Monoclinic ScVO4 from first principles

This crystal was derived from AlVO4 (C2/m) by replacing Al by Sc.

How was it computed?
r2SCAN: meta-GGA DFT (our DFT code), gave the structure
G0W0@HSE06: many-body GW (VASP), at the r2SCAN geometry

Computing times, on virtual CPUs of a shared AMD EPYC server
Method | k-points | One run
r2SCAN (our DFT code) | 7×7×4 | 47 s on 1 CPU
r2SCAN+D3(BJ) (our DFT code) | 7×7×4 | 36 s on 1 CPU
M05-2X (VASP) | 4×4×2 | not given
HSE06 (VASP) | 4×4×2 | not given
G0W0@HSE06 (VASP) | 3×3×2 | not given
evGW0@r2SCAN (VASP) | 3×3×2 | not given
One run is the wall time to compute the 12-atom cell from scratch, at fixed geometry with those k-points, plus any analysis of its bands, orbitals and charges, which differs between methods.

A machine-learned potential finds that this structure, once disturbed, distorts and gains at least 9 meV per atom. The G0W0@HSE06 gap is rough, as its basis and k-mesh aren't fully converged.

Where are the atoms?
The crystal is monoclinic (C2/m). Its primitive cell in extended XYZ format, in Å:
12
Lattice="6.2062 -1.8637 0.07 6.2062 1.8637 0.07 -1.9858 0 6.5555" pbc="T T T"
O -0.166 0 2.217
O 10.593 0 4.478
O -0.232 0 6.487
O 10.659 0 0.209
O 1.726 0 4.209
O 8.701 0 2.487
O 4.069 0 2.008
O 6.357 0 4.687
Sc 1.894 0 2
Sc 8.533 0 4.696
V -0.211 0 4.835
V 10.638 0 1.86

What does the calculation predict?
Band gap (eV): r2SCAN gives 2.70, G0W0@HSE06 gives 4.57
Formation energy (eV/atom): r2SCAN gives −3.058
Volume per atom (Å³): r2SCAN gives 12.68

In r2SCAN the gap is indirect; the valence edge is mainly O p; the conduction edge is mainly V d. The self-consistent evGW0@r2SCAN in the program VASP gives a band gap of 4.61 eV. M05-2X typically makes a semiconductor's gap 2.1 eV too wide. The hybrid M05-2X in the program VASP disagrees on the band gap, giving 7.23 eV.

What has been measured?
A sample of this composition has been made, with a cell that fits I41/amd (quoted by Errandonea et al., 2018).

What is known of its stability?
At 0 K, PBEsol in our DFT code finds it unstable, with imaginary vibration at the zone centre (down to 211i cm⁻¹).